Relaxed structures: GaScN2

In GaScN2, every Ga atom was replaced by B or In. Each began in the structure of GaScN2, and the atoms and the lattice relaxed within its symmetry.

GaScN2 (P-3m1), relaxed in r2SCAN+rVV10 (VASP):
{"group": "P-3m1", "cell": {"a": 3.587, "c": 8.746}, "sites": [["Ga", "2d", "1/3", "2/3", 0.6213], ["N", "2d", "1/3", "2/3", 0.3854], ["N", "2d", "1/3", "2/3", 0.8722], ["Sc", "2d", "1/3", "2/3", 0.133]]}

GaScN2 (P-3m1), relaxed in LDA (SIESTA):
{"group": "P-3m1", "cell": {"a": 3.546, "c": 8.677}, "sites": [["Ga", "2d", "1/3", "2/3", 0.6228], ["N", "2d", "1/3", "2/3", 0.3843], ["N", "2d", "1/3", "2/3", 0.8754], ["Sc", "2d", "1/3", "2/3", 0.1315]]}

BScN2 (P-3m1), unstable to distortion according to a learned potential, relaxed in r2SCAN+rVV10 (VASP):
{"group": "P-3m1", "cell": {"a": 3.983, "c": 6.964}, "sites": [["B", "2d", "1/3", "2/3", 0.6236], ["N", "2d", "1/3", "2/3", 0.4261], ["N", "2d", "1/3", "2/3", 0.8267], ["Sc", "2d", "1/3", "2/3", 0.1588]]}

BScN2 (P-3m1), unstable to distortion according to a learned potential, relaxed in rev-vdW-DF2 (VASP):
{"group": "P-3m1", "cell": {"a": 3.958, "c": 6.995}, "sites": [["B", "2d", "1/3", "2/3", 0.6242], ["N", "2d", "1/3", "2/3", 0.4258], ["N", "2d", "1/3", "2/3", 0.8275], ["Sc", "2d", "1/3", "2/3", 0.1583]]}

InScN2 (P-3m1), relaxed in r2SCAN+rVV10 (VASP):
{"group": "P-3m1", "cell": {"a": 3.736, "c": 9.296}, "sites": [["In", "2d", "1/3", "2/3", 0.6297], ["N", "2d", "1/3", "2/3", 0.371], ["N", "2d", "1/3", "2/3", 0.8851], ["Sc", "2d", "1/3", "2/3", 0.1216]]}

InScN2 (P-3m1), relaxed in rev-vdW-DF2 (VASP):
{"group": "P-3m1", "cell": {"a": 3.741, "c": 9.36}, "sites": [["In", "2d", "1/3", "2/3", 0.6306], ["N", "2d", "1/3", "2/3", 0.3698], ["N", "2d", "1/3", "2/3", 0.8867], ["Sc", "2d", "1/3", "2/3", 0.1205]]}

InScN2 (P-3m1), relaxed in LDA (SIESTA):
{"group": "P-3m1", "cell": {"a": 3.697, "c": 9.224}, "sites": [["In", "2d", "1/3", "2/3", 0.6311], ["N", "2d", "1/3", "2/3", 0.3699], ["N", "2d", "1/3", "2/3", 0.8873], ["Sc", "2d", "1/3", "2/3", 0.1205]]}

InScN2 (P-3m1), held on the lattice of GaScN2, relaxed in r2SCAN+rVV10 (VASP):
{"group": "P-3m1", "cell": {"a": 3.587, "c": 8.746}, "sites": [["In", "2d", "1/3", "2/3", 0.6298], ["N", "2d", "1/3", "2/3", 0.373], ["N", "2d", "1/3", "2/3", 0.8843], ["Sc", "2d", "1/3", "2/3", 0.1244]]}

InScN2 (P-3m1), held on the lattice of GaScN2, relaxed in rev-vdW-DF2 (VASP):
{"group": "P-3m1", "cell": {"a": 3.592, "c": 8.802}, "sites": [["In", "2d", "1/3", "2/3", 0.6304], ["N", "2d", "1/3", "2/3", 0.3725], ["N", "2d", "1/3", "2/3", 0.8854], ["Sc", "2d", "1/3", "2/3", 0.1239]]}
